Relaxed structures: Sc3AsS2

In Sc3AsS2, every Sc atom was replaced by Ga, In or La. Each began in the structure of Sc3AsS2, and the atoms and the lattice relaxed within its symmetry.

Sc3AsS2 (Immm), relaxed in MS-PBEl (VASP):
{"group": "Immm", "cell": {"a": 3.774, "b": 5.34, "c": 11.3}, "sites": [["As", "2d", 0, 0.5, 0], ["S", "4j", 0, 0.5, 0.3335], ["Sc", "2a", 0, 0, 0], ["Sc", "4i", 0, 0, 0.3314]]}

Sc3AsS2 (Immm), relaxed in HSEsol (our DFT code):
{"group": "Immm", "cell": {"a": 3.702, "b": 5.242, "c": 11.104}, "sites": [["As", "2d", 0, 0.5, 0], ["S", "4j", 0, 0.5, 0.3336], ["Sc", "2a", 0, 0, 0], ["Sc", "4i", 0, 0, 0.3306]]}

Sc3AsS2 (Immm), relaxed in HSE06 (our DFT code):
{"group": "Immm", "cell": {"a": 3.736, "b": 5.288, "c": 11.207}, "sites": [["As", "2d", 0, 0.5, 0], ["S", "4j", 0, 0.5, 0.3333], ["Sc", "2a", 0, 0, 0], ["Sc", "4i", 0, 0, 0.3313]]}

Sc3AsS2 (Immm), relaxed in LDA (CP2K):
{"group": "Immm", "cell": {"a": 3.667, "b": 5.192, "c": 10.983}, "sites": [["As", "2d", 0, 0.5, 0], ["S", "4j", 0, 0.5, 0.3343], ["Sc", "2a", 0, 0, 0], ["Sc", "4i", 0, 0, 0.3293]]}

Ga3AsS2 (Immm), unstable to distortion according to a learned potential, relaxed in PBEsol (our DFT code):
{"group": "Immm", "cell": {"a": 3.697, "b": 5.195, "c": 11.07}, "sites": [["As", "2d", 0, 0.5, 0], ["Ga", "2a", 0, 0, 0], ["Ga", "4i", 0, 0, 0.3339], ["S", "4j", 0, 0.5, 0.3266]]}

Ga3AsS2 (Immm), unstable to distortion according to a learned potential, relaxed in MS-PBEl (VASP):
{"group": "Immm", "cell": {"a": 3.718, "b": 5.253, "c": 11.22}, "sites": [["As", "2d", 0, 0.5, 0], ["Ga", "2a", 0, 0, 0], ["Ga", "4i", 0, 0, 0.3349], ["S", "4j", 0, 0.5, 0.3241]]}

Ga3AsS2 (Immm), unstable to distortion according to a learned potential, relaxed in HSE06 (our DFT code):
{"group": "Immm", "cell": {"a": 3.715, "b": 5.233, "c": 11.2}, "sites": [["As", "2d", 0, 0.5, 0], ["Ga", "2a", 0, 0, 0], ["Ga", "4i", 0, 0, 0.3346], ["S", "4j", 0, 0.5, 0.3227]]}

Ga3AsS2 (Immm), unstable to distortion according to a learned potential, relaxed in LDA (CP2K):
{"group": "Immm", "cell": {"a": 3.671, "b": 5.159, "c": 10.987}, "sites": [["As", "2d", 0, 0.5, 0], ["Ga", "2a", 0, 0, 0], ["Ga", "4i", 0, 0, 0.3337], ["S", "4j", 0, 0.5, 0.327]]}

In3AsS2 (Immm), relaxed in MS-PBEl (VASP):
{"group": "Immm", "cell": {"a": 3.969, "b": 5.675, "c": 12.178}, "sites": [["As", "2d", 0, 0.5, 0], ["In", "2a", 0, 0, 0], ["In", "4i", 0, 0, 0.3363], ["S", "4j", 0, 0.5, 0.3185]]}

In3AsS2 (Immm), relaxed in HSE06 (our DFT code):
{"group": "Immm", "cell": {"a": 3.948, "b": 5.654, "c": 12.085}, "sites": [["As", "2d", 0, 0.5, 0], ["In", "2a", 0, 0, 0], ["In", "4i", 0, 0, 0.3354], ["S", "4j", 0, 0.5, 0.3183]]}

In3AsS2 (Immm), relaxed in LDA (CP2K):
{"group": "Immm", "cell": {"a": 3.926, "b": 5.539, "c": 11.831}, "sites": [["As", "2d", 0, 0.5, 0], ["In", "2a", 0, 0, 0], ["In", "4i", 0, 0, 0.3343], ["S", "4j", 0, 0.5, 0.3247]]}

La3AsS2 (Immm), relaxed in PBEsol (our DFT code):
{"group": "Immm", "cell": {"a": 4.191, "b": 5.915, "c": 12.505}, "sites": [["As", "2d", 0, 0.5, 0], ["La", "2a", 0, 0, 0], ["La", "4i", 0, 0, 0.3304], ["S", "4j", 0, 0.5, 0.3347]]}

La3AsS2 (Immm), relaxed in MS-PBEl (VASP):
{"group": "Immm", "cell": {"a": 4.241, "b": 5.989, "c": 12.686}, "sites": [["As", "2d", 0, 0.5, 0], ["La", "2a", 0, 0, 0], ["La", "4i", 0, 0, 0.3326], ["S", "4j", 0, 0.5, 0.3342]]}

La3AsS2 (Immm), relaxed in HSEsol (our DFT code):
{"group": "Immm", "cell": {"a": 4.194, "b": 5.92, "c": 12.545}, "sites": [["As", "2d", 0, 0.5, 0], ["La", "2a", 0, 0, 0], ["La", "4i", 0, 0, 0.3314], ["S", "4j", 0, 0.5, 0.3342]]}

La3AsS2 (Immm), relaxed in HSE06 (our DFT code):
{"group": "Immm", "cell": {"a": 4.228, "b": 5.968, "c": 12.652}, "sites": [["As", "2d", 0, 0.5, 0], ["La", "2a", 0, 0, 0], ["La", "4i", 0, 0, 0.3319], ["S", "4j", 0, 0.5, 0.3341]]}

La3AsS2 (Immm), relaxed in LDA (CP2K):
{"group": "Immm", "cell": {"a": 4.177, "b": 5.891, "c": 12.455}, "sites": [["As", "2d", 0, 0.5, 0], ["La", "2a", 0, 0, 0], ["La", "4i", 0, 0, 0.331], ["S", "4j", 0, 0.5, 0.3347]]}

In3AsS2 (Immm), held on the lattice of Sc3AsS2, relaxed in r2SCAN (our DFT code):
{"group": "Immm", "cell": {"a": 3.752, "b": 5.309, "c": 11.236}, "sites": [["As", "2d", 0, 0.5, 0], ["In", "2a", 0, 0, 0], ["In", "4i", 0, 0, 0.334], ["S", "4j", 0, 0.5, 0.3287]]}

In3AsS2 (Immm), held on the lattice of Sc3AsS2, relaxed in PBEsol (our DFT code):
{"group": "Immm", "cell": {"a": 3.706, "b": 5.248, "c": 11.095}, "sites": [["As", "2d", 0, 0.5, 0], ["In", "2a", 0, 0, 0], ["In", "4i", 0, 0, 0.333], ["S", "4j", 0, 0.5, 0.3298]]}

In3AsS2 (Immm), held on the lattice of Sc3AsS2, relaxed in MS-PBEl (VASP):
{"group": "Immm", "cell": {"a": 3.774, "b": 5.34, "c": 11.301}, "sites": [["As", "2d", 0, 0.5, 0], ["In", "2a", 0, 0, 0], ["In", "4i", 0, 0, 0.3345], ["S", "4j", 0, 0.5, 0.3279]]}

In3AsS2 (Immm), held on the lattice of Sc3AsS2, relaxed in HSE06 (our DFT code):
{"group": "Immm", "cell": {"a": 3.736, "b": 5.288, "c": 11.207}, "sites": [["As", "2d", 0, 0.5, 0], ["In", "2a", 0, 0, 0], ["In", "4i", 0, 0, 0.334], ["S", "4j", 0, 0.5, 0.3278]]}

In3AsS2 (Immm), held on the lattice of Sc3AsS2, relaxed in LDA (CP2K):
{"group": "Immm", "cell": {"a": 3.668, "b": 5.192, "c": 10.984}, "sites": [["As", "2d", 0, 0.5, 0], ["In", "2a", 0, 0, 0], ["In", "4i", 0, 0, 0.3329], ["S", "4j", 0, 0.5, 0.3302]]}
